NdYLu2O6 (R32)

NdYLu2O6 was built from LaYLu2O6 (R32; itself made from LaAlO3 by substitution) by replacing La by Sc, then replacing Sc by Al, then replacing Al by Nd.

PBEsol: plane-wave DFT (VASP), gave the structure
SevenNet-l3i5+D3(BJ): machine-learned potential, relaxed for itself

Computing times, on virtual CPUs of a shared server
Method | k-points | One run
PBEsol (VASP) | 6×6×6 | 23 min on 8 CPUs
HSE06 (VASP) | 3×3×3 | 32 min on 16 CPUs
SevenNet-l3i5+D3(BJ) | n/a | under 1 s on 1 CPU
One run is the wall time to compute the 10-atom cell from scratch, at fixed geometry with those k-points, plus any analysis of its bands, orbitals and charges, which differs between methods.

A machine-learned potential finds that this structure, once disturbed, distorts and gains at least 91 meV per atom. PBEsol often misses the gap of magnetic compounds like this one. PBEsol: The 4f electrons are frozen in the core as in Lu3+, so there are no 4f levels or moments; without U the 4f levels lie too near the Fermi level. PBEsol (VASP): With the Lu_3 pseudopotential, Lu's bonds to O and F come out up to about 1% shorter than in all-electron runs with the same functional, and volumes up to 4% smaller. The spins were started parallel, and another order may lie lower.

The crystal is trigonal (R32). Its primitive cell in POSCAR format:
NdYLu2O6
1.0
2.9045 1.6769 4.6913
-2.9045 1.6769 4.6913
0 -3.3538 4.6913
O Y Nd Lu
6 1 1 2
Direct
0.6276 0 0.3724
0 0.3724 0.6276
0.3724 0.6276 0
0.8854 0.5 0.1146
0.1146 0.8854 0.5
0.5 0.1146 0.8854
0 0 0
0.5 0.5 0.5
0.749 0.749 0.749
0.251 0.251 0.251

Nd has 3 O at 2.24 Å; Y has 3 O at 2.16 Å; Lu has 6 O at 2.16 to 2.17 Å.

Property | Method and value
Formation energy (eV/atom) | PBEsol gives −3.554, SevenNet-l3i5+D3(BJ) gives −3.541
Spin moment per atom (μB) | PBEsol gives 0.30
Volume per atom (Å³) | PBEsol gives 13.71, SevenNet-l3i5+D3(BJ) gives 14.05

At 0 K, SevenNet-l3i5+D3(BJ) finds it unstable, with imaginary vibration at the zone centre (down to 167i cm⁻¹).